Relaxed structures from a DFT study of N on O's site in CeO2 (Fm-3m)

They can include metastable forms and reference structures, such as a clean host or a free molecule. Learned potentials proposed many of the starting structures, and made any amorphous part.

A periodic cell (Ce39NO77, charge +1), relaxed in r2SCAN:
117
Lattice="-8.1565 5.4377 8.1565 -8.1565 -8.1565 5.4377 8.1565 5.4377 8.1565" pbc="T T T"
O -1.37 -1.36 1.36
Ce -2.714 0.001 2.714
O -4.094 -4.033 4.006
O -1.381 -1.374 4.078
O -4.093 -1.336 4.068
O -4.085 1.368 4.073
O -1.381 1.355 4.075
O 1.322 1.299 4.16
Ce -5.508 -5.292 5.275
Ce -2.725 -2.708 5.439
Ce -5.448 0.009 5.43
Ce -2.722 2.696 5.412
Ce 2.721 2.699 5.423
Ce -0.028 -0.008 5.466
O -6.832 -3.982 6.735
N -6.632 -6.788 6.803
O -4.015 -4.097 6.751
O -4.09 -1.37 6.791
O -1.376 -1.36 6.808
O -6.803 -1.314 6.791
O -6.797 1.398 6.805
O -4.089 1.353 6.801
O -1.37 1.351 6.799
O 1.361 1.354 6.817
O -6.772 4.11 6.827
O -4.056 4.058 6.782
O -1.339 4.056 6.77
O 1.375 4.067 6.775
O 4.084 4.079 6.785
Ce -5.438 -2.717 8.128
Ce 0.021 2.701 8.146
Ce -2.643 5.346 8.066
Ce -8.138 -5.419 8.165
Ce -8.154 0.006 8.155
Ce -2.735 0.008 8.155
Ce -5.446 2.728 8.162
O -9.499 -4.082 9.502
O -6.777 -4.086 9.498
O -4.069 -4.06 9.511
O -9.516 -1.355 9.508
O -6.793 -1.377 9.502
O -4.085 -1.328 9.512
O -1.367 -1.349 9.516
O -6.801 1.333 9.519
O -9.525 1.353 9.528
O -4.086 1.439 9.522
O -1.376 1.362 9.513
O 1.357 1.367 9.497
O -1.338 4.063 9.489
O 1.361 4.096 9.498
O 4.076 4.091 9.496
O -4.074 4.263 9.531
O -6.827 4.011 9.552
Ce -8.13 -2.721 10.849
Ce -0.032 0.011 10.847
Ce 2.713 2.771 10.83
Ce -2.723 -2.693 10.896
Ce -10.871 0.002 10.872
Ce -5.448 0.002 10.882
Ce -8.186 2.686 10.878
Ce -2.718 2.724 10.884
Ce -0.026 5.449 10.88
Ce -5.507 5.279 11.018
O -9.494 -1.389 12.213
O -6.795 -1.369 12.231
O -4.084 -1.364 12.235
O -1.374 -1.344 12.239
O -4.09 1.338 12.24
O -1.387 1.385 12.227
O 1.316 1.431 12.17
O -1.386 4.113 12.213
O 1.333 4.121 12.215
O -4.012 6.762 12.207
O -1.323 6.839 12.24
O 1.362 6.813 12.234
O -9.54 1.331 12.252
O -6.822 1.32 12.251
O -6.838 4.003 12.291
O -4.095 4.018 12.293
O -12.23 -1.349 12.426
Ce -16.295 -2.714 13.598
Ce -5.445 -2.716 13.576
Ce -8.182 -0.003 13.593
Ce -2.714 0.006 13.598
Ce -5.445 2.671 13.641
Ce -0.028 2.758 13.589
Ce -2.721 5.453 13.606
Ce 0.012 8.167 13.611
O -1.366 4.093 14.946
O -4.082 6.8 14.926
O -9.786 -1.357 14.954
O -6.896 -1.358 14.951
O -4.095 -1.357 14.953
O -1.302 -1.357 14.951
O -6.793 1.345 14.97
O -9.479 1.361 14.982
O -4.082 1.35 14.966
O -1.378 1.371 14.952
O -6.801 4.07 14.973
O -4.08 4.074 15.006
O -1.359 6.811 14.959
O -1.337 9.537 14.964
O -13.618 -0.793 15.515
Ce -5.446 -0.001 16.324
Ce -8.144 2.734 16.322
Ce -2.716 2.717 16.322
Ce -5.439 5.441 16.319
Ce -2.718 8.167 16.305
Ce -10.844 0.088 16.391
O -4.074 6.804 17.64
O -9.523 1.377 17.689
O -6.793 1.372 17.699
O -4.081 1.366 17.672
O -6.795 4.082 17.662
O -4.077 4.083 17.762
Ce -5.444 2.725 19.044
O -6.828 4.119 20.329

A periodic cell (Ce39NO77, charge +3, atomic moments summing to 1.6 μB), relaxed in r2SCAN:
117
Lattice="-8.1565 5.4377 8.1565 -8.1565 -8.1565 5.4377 8.1565 5.4377 8.1565" pbc="T T T"
O -1.319 -1.318 1.363
Ce -2.697 0.033 2.72
O 1.349 1.347 2.995
O -4.055 -4.06 4.077
O -4.042 -1.34 4.064
O -1.328 -1.329 4.08
O -4.035 1.373 4.08
O -1.27 1.45 4.11
Ce -5.367 -5.379 5.365
Ce -2.717 -2.719 5.434
Ce -5.425 -0.012 5.426
Ce -0.075 -0.066 5.502
Ce -2.744 2.723 5.467
Ce 2.798 2.8 5.489
O 1.36 1.373 6.527
O -6.866 -4.12 6.761
O -4.105 -4.108 6.784
O -6.799 -1.385 6.79
O -4.091 -1.385 6.794
O -1.378 -1.374 6.791
O -6.789 1.34 6.792
O -1.371 1.335 6.824
O -4.083 1.354 6.795
O -6.815 4.06 6.791
O -4.08 4.084 6.804
O -1.34 4.076 6.786
O 1.393 4.109 6.809
O 4.091 4.091 6.787
N -6.794 -6.8 7.16
Ce -5.457 -2.732 8.144
Ce -5.437 2.676 8.131
Ce 0.013 2.734 8.125
Ce -8.456 -5.126 8.156
Ce -8.155 0.009 8.155
Ce -2.735 -0.023 8.167
O 1.373 1.368 9.4
O -6.873 -4.158 9.532
O -4.1 -4.104 9.503
O -9.632 -3.948 9.54
O -6.799 -1.39 9.509
O -4.09 -1.397 9.505
O -1.361 -1.371 9.512
O -9.524 -1.294 9.515
O -4.058 1.303 9.515
O -1.32 1.331 9.523
O -9.492 1.409 9.524
O -6.785 1.369 9.518
O -3.951 3.958 9.491
O -6.711 4.108 9.513
O -1.296 4.061 9.489
O 1.393 4.085 9.508
O 4.118 4.109 9.513
Ce 2.745 2.749 10.84
Ce -8.144 -2.673 10.9
Ce -2.714 -2.711 10.858
Ce -10.85 0.03 10.862
Ce -5.427 -0.004 10.873
Ce 0.025 -0.019 10.876
Ce -2.609 2.621 10.866
Ce -8.125 2.738 10.879
Ce -5.126 5.133 10.885
Ce 0.018 5.434 10.858
O -9.499 -1.351 12.233
O -4.074 -1.368 12.228
O -1.356 -1.389 12.216
O -12.214 -1.33 12.215
O -6.795 -1.325 12.236
O -4.06 1.314 12.236
O -1.31 1.32 12.233
O -9.495 1.387 12.234
O -6.785 1.411 12.238
O 1.41 1.363 12.167
O -1.295 4.063 12.22
O 1.399 4.082 12.222
O -1.389 6.786 12.226
O 1.366 6.795 12.233
O -3.949 3.959 12.266
O -6.713 4.175 12.283
O -4.161 6.72 12.262
Ce -10.836 -2.716 13.565
Ce -5.428 -2.693 13.608
Ce -8.159 0.02 13.602
Ce -2.75 -0.003 13.566
Ce -5.454 2.695 13.633
Ce 0.024 2.757 13.553
Ce -2.681 5.453 13.622
Ce 0.001 8.141 13.58
O -12.268 -1.439 14.937
O -9.534 -1.364 14.948
O -1.318 -1.276 14.94
O -1.475 1.485 14.924
O -1.372 4.132 14.948
O -6.794 -1.349 14.951
O -4.056 -1.339 14.959
O -9.546 1.346 14.962
O -6.826 1.363 14.963
O -4.133 1.388 14.964
O -6.841 4.081 15.015
O -4.12 4.129 14.952
O -4.067 6.839 14.977
O -1.351 6.814 14.956
O -1.356 9.514 14.957
Ce -10.886 -0.024 16.303
Ce -5.444 0.012 16.326
Ce -8.171 2.696 16.343
Ce -2.816 2.824 16.32
Ce -5.449 5.462 16.3
Ce -2.708 8.16 16.328
Ce -0.055 10.815 16.254
O -9.541 1.337 17.671
O -6.819 1.36 17.68
O -4.128 1.383 17.692
O -4.105 4.116 17.662
O -4.065 6.816 17.674
O -6.798 4.08 17.754
Ce -5.441 2.714 19.053
O -6.787 4.073 20.564

A periodic cell (Ce39NO77, atomic moments summing to 0.7 μB), relaxed in r2SCAN:
117
Lattice="-8.1565 5.4377 8.1565 -8.1565 -8.1565 5.4377 8.1565 5.4377 8.1565" pbc="T T T"
O -1.37 -1.369 1.364
Ce -2.727 0.004 2.72
O 1.36 1.361 4.009
O -4.07 -4.071 4.078
O -4.078 -1.356 4.078
O -1.357 -1.357 4.077
O -4.082 1.363 4.079
O -1.368 1.363 4.083
Ce -5.403 -5.403 5.444
Ce -2.711 -2.711 5.439
Ce -5.437 0.002 5.438
Ce 0.001 0.002 5.423
Ce -2.721 2.718 5.441
Ce 2.72 2.721 5.42
N -6.797 -6.797 6.797
O -6.797 -4.05 6.794
O -4.069 -4.069 6.8
O -4.075 -1.356 6.795
O -1.355 -1.356 6.795
O -6.797 -1.348 6.797
O -6.798 1.359 6.796
O -4.08 1.361 6.799
O -1.358 1.358 6.797
O 1.36 1.359 6.764
O -6.8 4.07 6.795
O -4.078 4.078 6.8
O -1.359 4.079 6.796
O 1.36 4.075 6.795
O 4.075 4.075 6.792
Ce -8.191 -5.403 8.148
Ce 0.001 2.717 8.148
Ce -5.44 -2.711 8.156
Ce -8.159 0.001 8.157
Ce -2.717 0 8.156
Ce -5.441 2.713 8.157
Ce 2.716 5.435 8.155
O -9.525 -4.072 9.513
O -6.8 -4.069 9.519
O -4.079 -4.077 9.511
O -9.518 -1.359 9.516
O -6.797 -1.358 9.516
O -4.079 -1.359 9.515
O -1.358 -1.358 9.514
O -6.797 1.348 9.517
O -9.518 1.356 9.516
O -4.075 1.356 9.517
O -1.355 1.356 9.519
O 1.357 1.358 9.503
O -6.797 4.052 9.518
O -4.068 4.069 9.513
O -1.355 4.074 9.514
O 1.358 4.076 9.513
O 4.074 4.077 9.512
Ce -8.153 -2.718 10.877
Ce -2.721 -2.717 10.872
Ce -10.872 -0.002 10.873
Ce -5.436 -0.001 10.876
Ce 0.001 -0.002 10.89
Ce -8.153 2.712 10.877
Ce -2.711 2.711 10.875
Ce 2.716 2.721 10.871
Ce -5.404 5.405 10.869
Ce 0.002 5.437 10.873
O -12.226 -1.357 12.23
O -9.51 -1.359 12.234
O -6.797 -1.361 12.235
O -4.082 -1.363 12.233
O -1.37 -1.362 12.229
O -9.512 1.361 12.237
O -6.794 1.355 12.237
O -4.077 1.356 12.236
O -1.356 1.357 12.236
O 1.362 1.37 12.225
O -6.795 4.069 12.245
O -4.072 4.071 12.233
O -1.357 4.077 12.233
O 1.361 4.083 12.232
O -4.068 6.795 12.241
O -1.354 6.796 12.234
O 1.36 6.799 12.235
Ce -10.867 -2.716 13.593
Ce -8.154 0 13.596
Ce -2.727 -0.004 13.593
Ce -5.439 2.716 13.599
Ce 0.002 2.727 13.592
Ce -2.716 5.439 13.596
Ce 0.002 8.155 13.593
O -1.371 1.37 14.95
O -12.206 -1.36 14.954
O -9.504 -1.359 14.954
O -6.797 -1.359 14.953
O -4.09 -1.359 14.954
O -1.386 -1.36 14.952
O -9.511 1.363 14.955
O -6.799 1.362 14.957
O -4.083 1.361 14.957
O -6.799 4.079 14.965
O -4.082 4.082 14.955
O -1.361 4.082 14.953
O -4.083 6.796 14.954
O -1.363 6.798 14.954
O -1.367 9.509 14.956
Ce -10.868 -0.002 16.314
Ce -5.44 0.002 16.315
Ce -8.156 2.72 16.321
Ce -2.729 2.728 16.313
Ce -5.444 5.438 16.313
Ce -2.729 8.148 16.313
Ce -0.035 10.841 16.32
O -9.516 1.359 17.675
O -6.796 1.362 17.674
O -4.082 1.363 17.678
O -6.798 4.078 17.706
O -4.083 4.08 17.672
O -4.083 6.794 17.672
Ce -5.437 2.717 19.049
O -6.798 4.078 20.46

A periodic cell (Ce39NO77, charge +2, atomic moments summing to 0.8 μB), relaxed in r2SCAN:
117
Lattice="-8.1565 5.4377 8.1565 -8.1565 -8.1565 5.4377 8.1565 5.4377 8.1565" pbc="T T T"
O -1.34 -1.337 1.371
Ce -2.719 0.022 2.72
O 1.348 1.349 3.301
O -4.072 -4.073 4.09
O -4.061 -1.353 4.066
O -1.348 -1.348 4.08
O -4.065 1.364 4.075
O -1.33 1.407 4.108
Ce -5.382 -5.391 5.41
Ce -2.725 -2.725 5.435
Ce -5.436 -0.011 5.427
Ce -2.745 2.717 5.448
Ce -0.075 -0.065 5.47
Ce 2.785 2.787 5.459
O 1.354 1.363 6.527
O -6.844 -4.086 6.748
O -4.101 -4.102 6.794
O -6.806 -1.369 6.789
O -4.093 -1.382 6.792
O -1.376 -1.374 6.785
O -6.797 1.349 6.791
O -1.37 1.332 6.816
O -4.087 1.352 6.791
O -6.817 4.069 6.79
O -4.084 4.081 6.794
O -1.348 4.068 6.78
O 1.384 4.089 6.804
O 4.083 4.08 6.78
N -6.798 -6.799 7.392
Ce -8.386 -5.211 8.133
Ce -5.461 -2.724 8.147
Ce -5.443 2.682 8.133
Ce 0.004 2.723 8.121
Ce -8.163 0.003 8.152
Ce -2.734 -0.019 8.162
O 1.363 1.359 9.403
O -6.843 -4.114 9.532
O -4.091 -4.095 9.505
O -9.609 -3.986 9.521
O -6.803 -1.378 9.507
O -4.091 -1.389 9.506
O -1.363 -1.369 9.509
O -9.529 -1.315 9.513
O -4.069 1.312 9.51
O -1.335 1.336 9.519
O -9.506 1.39 9.521
O -6.795 1.355 9.516
O -3.983 3.98 9.482
O -6.751 4.074 9.5
O -1.313 4.061 9.488
O 1.378 4.076 9.508
O 4.098 4.094 9.509
Ce 2.73 2.733 10.847
Ce -8.152 -2.692 10.883
Ce -2.715 -2.714 10.864
Ce -10.867 0.014 10.864
Ce -5.437 -0.007 10.87
Ce 0.009 -0.015 10.884
Ce -2.646 2.648 10.861
Ce -8.137 2.719 10.879
Ce -5.211 5.208 10.86
Ce 0.008 5.43 10.859
O -9.51 -1.36 12.229
O -4.079 -1.372 12.227
O -1.357 -1.384 12.215
O -12.229 -1.34 12.214
O -6.801 -1.347 12.231
O -4.072 1.321 12.23
O -1.329 1.33 12.224
O -9.509 1.372 12.234
O -6.795 1.379 12.235
O 1.391 1.354 12.17
O -3.988 3.984 12.247
O -1.318 4.066 12.218
O 1.382 4.075 12.221
O -1.376 6.788 12.226
O 1.358 6.793 12.232
O -6.756 4.114 12.282
O -4.115 6.751 12.261
Ce -10.845 -2.723 13.568
Ce -5.439 -2.706 13.601
Ce -8.162 0.007 13.598
Ce -2.752 -0.006 13.569
Ce -5.453 2.694 13.615
Ce 0.007 2.751 13.559
Ce -2.697 5.447 13.607
Ce -0.002 8.146 13.586
O -12.238 -1.412 14.924
O -9.523 -1.368 14.947
O -6.801 -1.356 14.948
O -1.359 -1.314 14.928
O -1.457 1.457 14.914
O -4.117 4.112 14.947
O -1.375 4.118 14.946
O -4.078 -1.35 14.955
O -9.541 1.346 14.961
O -6.826 1.36 14.959
O -4.128 1.376 14.957
O -6.838 4.079 15.013
O -4.08 6.827 14.975
O -1.362 6.811 14.954
O -1.358 9.518 14.971
Ce -10.878 -0.024 16.307
Ce -5.449 0.007 16.319
Ce -8.17 2.699 16.337
Ce -2.794 2.788 16.314
Ce -5.449 5.45 16.295
Ce -2.717 8.154 16.324
Ce -0.053 10.821 16.299
O -9.534 1.343 17.677
O -6.816 1.36 17.676
O -4.123 1.374 17.685
O -4.105 4.1 17.657
O -4.077 6.804 17.677
O -6.801 4.077 17.766
Ce -5.443 2.712 19.057
O -6.795 4.073 20.616

A periodic cell (Ce39NO77, charge +5), relaxed in r2SCAN:
117
Lattice="-8.1565 5.4377 8.1565 -8.1565 -8.1565 5.4377 8.1565 5.4377 8.1565" pbc="T T T"
O -1.403 -1.417 1.336
Ce -2.826 -0.085 2.704
O 1.195 1.362 3.815
O -4.028 -4.067 4.003
O -4.116 -1.377 4.067
O -1.359 -1.359 4.061
O -4.174 1.345 4.074
O -1.563 1.298 4.15
Ce -5.234 -5.425 5.226
Ce -2.68 -2.694 5.418
Ce -5.469 0.015 5.389
Ce -0.019 -0.03 5.468
Ce -2.828 2.737 5.523
Ce 2.812 2.682 5.536
O 1.346 4.095 6.63
O -4.107 -3.975 6.733
O 1.386 1.365 6.734
O -6.76 -1.561 6.755
O -1.333 -1.326 6.783
O -4.015 -1.247 6.782
O -6.805 1.263 6.793
O -4.102 1.415 6.813
O -1.342 1.4 6.813
O -6.851 4.01 6.785
O -4.133 4.103 6.841
O -1.396 4.125 6.835
O 4.061 4.05 6.803
O -6.606 -4.929 7.193
Ce -5.222 -2.452 8.137
Ce -8.154 -0.012 8.142
Ce -0.008 2.745 8.141
Ce -2.656 0.083 8.17
Ce -5.461 2.724 8.169
Ce -2.733 5.436 8.181
Ce -8.68 -5.547 8.268
N -6.11 -5.039 8.388
O -6.749 -4.199 9.182
O 1.338 4.087 9.43
O -4.073 -3.979 9.528
O -9.5 -1.363 9.505
O -6.748 -1.395 9.51
O -4.022 -1.264 9.506
O -1.335 -1.335 9.521
O -9.499 1.334 9.499
O -6.807 1.42 9.517
O -4.084 1.399 9.52
O -1.342 1.381 9.527
O 1.344 1.362 9.546
O -1.374 4.094 9.513
O 4.03 4.066 9.512
O -6.817 4.302 9.528
O -9.556 -4.077 9.59
O -4.085 4.081 9.552
Ce -10.837 0.02 10.816
Ce 2.683 2.734 10.841
Ce -0.033 5.464 10.837
Ce -2.714 -2.705 10.863
Ce -5.454 0.048 10.896
Ce -0.008 -0.002 10.904
Ce -8.165 2.738 10.886
Ce -2.726 2.713 10.861
Ce -8.225 -2.627 10.954
Ce -5.359 5.351 10.959
O -12.184 -1.358 12.171
O -4.103 -1.359 12.216
O -1.374 -1.377 12.222
O -9.51 -1.338 12.229
O -6.829 -1.33 12.236
O -4.087 1.349 12.245
O -9.497 1.385 12.222
O -6.798 1.388 12.237
O -1.368 1.356 12.229
O -1.376 4.08 12.231
O 1.31 4.093 12.174
O -1.404 6.806 12.211
O 1.308 6.796 12.219
O -6.783 4.099 12.285
O -4.075 4.067 12.252
O -4.099 6.791 12.284
O 1.379 1.371 12.376
Ce -0.085 2.787 13.506
Ce -5.461 -2.699 13.567
Ce -8.172 0.037 13.606
Ce -2.772 -0.006 13.55
Ce -5.45 2.712 13.631
Ce -2.712 5.44 13.608
Ce -0.025 8.116 13.558
O -6.828 -1.352 14.939
O -4.077 -1.371 14.933
O -1.329 -1.441 14.941
O -12.41 -1.346 14.933
O -9.607 -1.328 14.949
O -1.355 4.076 14.937
O -1.395 9.491 14.926
O -1.34 1.343 14.957
O -9.546 1.382 14.957
O -6.812 1.37 14.96
O -4.07 1.354 14.961
O -6.807 4.088 15.008
O -4.084 4.08 14.965
O -4.076 6.789 14.97
O -1.358 6.774 14.951
Ce -0.1 10.745 16.211
Ce -10.905 0.038 16.312
Ce -5.464 -0.001 16.31
Ce -8.165 2.721 16.337
Ce -2.774 2.755 16.31
Ce -5.451 5.422 16.342
Ce -2.729 8.12 16.322
O -9.542 1.358 17.658
O -6.814 1.359 17.674
O -4.105 1.361 17.698
O -4.082 4.07 17.65
O -4.089 6.792 17.654
O -6.796 4.082 17.78
Ce -5.462 2.689 19.03
O -6.776 4.045 20.612

A periodic cell (Ce39NO77, charge +4, atomic moments summing to 0.8 μB), relaxed in r2SCAN:
117
Lattice="-8.1565 5.4377 8.1565 -8.1565 -8.1565 5.4377 8.1565 5.4377 8.1565" pbc="T T T"
O -1.411 -1.417 1.326
Ce -2.806 -0.072 2.705
O -4.042 -4.068 4.007
O 1.203 1.267 3.98
O -4.108 -1.367 4.062
O -1.357 -1.356 4.051
O -1.541 1.316 4.133
O -4.166 1.35 4.076
Ce -5.259 -5.398 5.262
Ce -2.675 -2.693 5.416
Ce -5.466 0.02 5.399
Ce -0.001 -0.024 5.455
Ce -2.812 2.733 5.51
Ce 2.766 2.668 5.489
O 1.334 4.085 6.61
O -4.051 -3.979 6.716
O -9.426 -6.874 6.798
O -6.763 -1.471 6.762
O -4.024 -1.258 6.782
O -1.336 -1.336 6.79
O -6.805 1.302 6.794
O -4.1 1.416 6.817
O -1.351 1.397 6.815
O 1.38 1.368 6.781
O -6.85 4.028 6.784
O 4.042 4.045 6.797
O -4.133 4.107 6.841
O -1.403 4.121 6.833
O -6.776 -4.423 6.961
N -6.145 -4.854 8.098
Ce -5.253 -2.481 8.138
Ce -8.151 -0.004 8.141
Ce -0.014 2.738 8.14
Ce -2.664 0.068 8.169
Ce -5.456 2.733 8.172
Ce -2.743 5.439 8.183
Ce -8.563 -5.545 8.279
O -6.73 -4.2 9.155
O 1.336 4.083 9.429
O -4.07 -4.002 9.528
O -9.503 -1.369 9.506
O -6.757 -1.371 9.515
O -4.031 -1.279 9.508
O -1.338 -1.339 9.522
O -9.505 1.331 9.496
O -6.806 1.432 9.517
O -4.083 1.395 9.524
O -1.349 1.378 9.537
O 1.339 1.359 9.544
O -1.38 4.09 9.522
O 4.031 4.068 9.508
O -6.827 4.323 9.532
O -9.536 -4.094 9.579
O -4.094 4.08 9.563
Ce -10.847 0.014 10.823
Ce 2.684 2.734 10.843
Ce -0.034 5.45 10.846
Ce -2.727 -2.716 10.861
Ce -8.222 -2.639 10.936
Ce -5.45 0.04 10.896
Ce -0.01 -0.001 10.907
Ce -8.169 2.731 10.883
Ce -2.726 2.717 10.871
Ce -5.39 5.366 10.985
O -4.107 -1.361 12.222
O -1.385 -1.381 12.225
O -12.199 -1.344 12.184
O -9.514 -1.344 12.226
O -6.829 -1.348 12.235
O -4.078 1.349 12.247
O -9.499 1.379 12.219
O -6.798 1.354 12.237
O -1.366 4.065 12.248
O 1.313 4.084 12.187
O -1.406 6.798 12.213
O 1.307 6.792 12.219
O -1.356 1.355 12.251
O 1.378 1.377 12.326
O -6.779 4.032 12.275
O -4.078 4.078 12.258
O -4.112 6.803 12.26
Ce -0.061 2.763 13.549
Ce -5.458 -2.709 13.562
Ce -8.171 0.026 13.604
Ce -2.758 -0.006 13.571
Ce -5.449 2.698 13.631
Ce -2.712 5.431 13.608
Ce -0.025 8.119 13.558
O -12.425 -1.352 14.923
O -6.823 -1.36 14.942
O -4.058 -1.375 14.936
O -1.345 4.058 14.943
O -4.083 6.781 14.948
O -1.362 6.764 14.948
O -1.403 9.482 14.919
O -9.608 -1.335 14.952
O -4.091 1.346 14.965
O -1.393 1.324 14.98
O -9.523 1.375 14.955
O -6.812 1.361 14.963
O -6.795 4.081 15.008
O -4.075 4.07 14.968
Ce -0.109 10.749 16.208
Ce -10.915 0.039 16.307
Ce -5.462 -0.005 16.311
Ce -8.168 2.72 16.334
Ce -2.768 2.735 16.312
Ce -5.448 5.423 16.338
Ce -2.746 8.12 16.31
O -4.092 6.791 17.649
O -9.539 1.355 17.653
O -6.81 1.357 17.674
O -4.099 1.36 17.7
O -4.083 4.067 17.658
O -6.796 4.081 17.785
Ce -5.458 2.699 19.037
O -6.785 4.06 20.631

A periodic cell (Ce20NO39, charge +3, atomic moments summing to 1.6 μB), relaxed in r2SCAN:
60
Lattice="-2.7188 5.4377 8.1565 8.1565 5.4377 2.7188 -8.1565 5.4377 -2.7188" pbc="T T T"
O -4.457 6.832 -1.373
O -4.043 4.119 -1.306
N -5.724 6.866 -1.343
Ce -2.645 2.706 -0.029
Ce -0.053 5.514 -0.009
Ce -2.693 8.237 0.044
Ce -5.417 5.139 0.268
O -6.82 6.763 1.223
O -1.083 1.407 1.324
O 1.329 4.067 1.259
O -4.066 6.734 1.316
O -4.075 9.499 1.322
O -1.365 9.549 1.31
O -4.034 3.97 1.449
O -1.372 4.145 1.356
O 1.365 6.83 1.351
O -1.355 6.861 1.372
O 1.354 9.616 1.406
Ce -2.697 5.471 2.744
Ce 2.741 5.458 2.678
Ce -5.438 8.163 2.669
Ce 0.004 8.163 2.715
Ce -2.671 10.891 2.688
Ce -0.036 2.858 2.752
O -4.079 6.819 4.038
O 4.195 6.756 4.043
O -4.075 9.517 4.038
O -1.351 9.581 4.005
O -1.38 12.338 4.045
O -1.34 4.145 4.084
O 1.364 4.086 4.053
O -1.332 6.846 4.11
O 1.42 6.763 4.088
O 1.343 9.421 4.144
O -9.497 9.594 4.078
O -6.78 9.572 4.072
O -4.055 12.196 4.078
Ce -0.042 11.024 5.343
Ce -2.729 8.191 5.387
Ce -5.388 10.807 5.374
Ce -2.744 13.639 5.436
Ce 0.026 5.494 5.455
Ce 2.775 8.07 5.482
O -1.392 9.693 6.661
O 1.386 9.668 6.7
O 1.322 12.328 6.727
O -4.072 6.798 6.755
O 1.38 6.885 6.842
O -4.056 9.517 6.767
O 4.084 9.514 6.831
O -4.277 12.25 6.801
O -1.437 12.335 6.793
O -1.37 6.93 6.866
Ce -0.011 8.515 7.845
Ce -2.727 5.415 8.072
Ce 2.732 10.938 8.127
Ce 0.003 13.64 8.154
O 1.37 9.532 9.437
O 4.098 9.544 9.528
O 1.367 12.274 9.478

A periodic cell (Ce20NO39, charge +2, atomic moments summing to 0.8 μB), relaxed in r2SCAN:
60
Lattice="-2.7188 5.4377 8.1565 8.1565 5.4377 2.7188 -8.1565 5.4377 -2.7188" pbc="T T T"
O -4.076 4.085 -1.353
Ce -2.689 2.747 -0.006
Ce -5.398 5.432 0.038
Ce -2.767 8.183 -0.001
O 1.343 3.314 1.348
O -4.047 4.117 1.338
O -4.116 6.825 1.349
O -1.385 6.844 1.337
O -1.38 9.523 1.347
N 1.353 1.967 1.359
O -1.324 4.139 1.396
O 1.35 6.654 1.357
O -6.848 6.795 1.356
O 4.085 6.844 1.376
O -4.108 9.537 1.356
O 1.348 9.662 1.356
Ce -2.732 5.495 2.725
Ce -5.475 8.176 2.713
Ce -0.001 8.178 2.717
Ce -2.732 10.861 2.733
Ce 2.774 5.503 2.771
Ce -0.231 2.721 2.932
O 1.308 4.128 4.04
O 1.388 6.837 4.041
O 1.386 9.528 4.042
O -4.088 6.836 4.074
O -1.348 6.824 4.063
O 4.105 6.811 4.063
O 6.807 6.791 4.115
O -9.563 9.53 4.109
O -6.829 9.517 4.068
O -4.089 9.522 4.075
O -1.346 9.517 4.08
O -4.088 12.248 4.075
O -1.446 4.119 4.155
O -1.448 12.215 4.165
Ce -0.01 5.456 5.427
Ce -2.7 8.177 5.437
Ce 2.779 8.181 5.387
Ce -5.443 10.861 5.418
Ce -0.01 10.892 5.443
Ce -2.798 13.618 5.484
O 1.428 6.778 6.705
O 1.427 9.559 6.714
O -4.059 6.826 6.801
O -1.329 6.798 6.795
O -4.066 9.539 6.794
O -1.326 9.567 6.827
O 4.069 9.553 6.796
O -6.824 12.228 6.755
O -4.123 12.246 6.808
O -1.407 12.275 6.83
O 1.328 12.264 6.805
Ce 0.213 8.16 7.936
Ce -2.793 10.939 8.1
Ce 2.712 10.935 8.143
Ce -0.018 13.616 8.153
O 1.302 9.576 9.477
O 4.026 9.555 9.53
Ce 5.376 10.869 10.832
